Crystal record: VSn2Pt2Te10 (P-3m1)

This crystal was derived from VSn2Pt2Se10 (P-3m1; itself made from PtSe2 by substitution) by replacing Se by Te.

Structure relaxed by rev-vdW-DF2 in the program VASP. Also run on that structure: r2SCAN+D3(BJ) (VASP) and TASK (VASP).

Computing times, on virtual CPUs of a shared Intel Xeon server
Method | k-points | One run
rev-vdW-DF2 (VASP) | 9×9×1 | 4.5 min on 16 CPUs
r2SCAN+D3(BJ) (VASP) | 9×9×1 | 9.1 min on 8 CPUs
TASK (VASP) | 9×9×1 | 30 min on 8 CPUs
One run is the wall time to compute the 15-atom cell from scratch, at fixed geometry with those k-points, plus any analysis of its bands, orbitals and charges, which differs between methods.

A machine-learned potential finds that this structure, once disturbed, distorts and gains at least 6 meV per atom. TASK is a meta-GGA for band gaps, whose exchange depends strongly on the kinetic energy density, with LDA correlation. The density of states is a broadened average over interpolated bands, and can be 20% or more from the value at the Fermi level itself. The spins were started parallel, and another order may lie lower.

Trigonal, P-3m1 (No. 164), with a = 4.085 Å, c = 28.820 Å
V 1b (0, 0, 1/2)
Te 2d (1/3, 2/3, 0.1383), 2d (2/3, 1/3, 0.2241), 2d (2/3, 1/3, 0.0438), 2d (2/3, 1/3, 0.4494), 2d (1/3, 2/3, 0.3510)
Sn 2c (0, 0, 0.2892)
Pt 2c (0, 0, 0.0904)

Method | Formation energy (eV/atom) | Spin moment per atom (μB) | Volume per atom (Å³) | Density of states within 0.4 eV of E_F (states/eV per atom)
rev-vdW-DF2 | −0.232 | 0.11 | 27.76 | 0.60
r2SCAN+D3(BJ) | n/a | 0.11 | n/a | 0.52
TASK | n/a | 0.12 | n/a | 0.47

It has no band gap in rev-vdW-DF2, and the states at the Fermi level are mainly Te p and V d. The hybrid HSE06+D3(BJ) in the program VASP has no result, as it failed a test of convergence. PBEsol+DMFT in the program w2dynamics has no result, as its moments came out too far above those with which the cell was relaxed.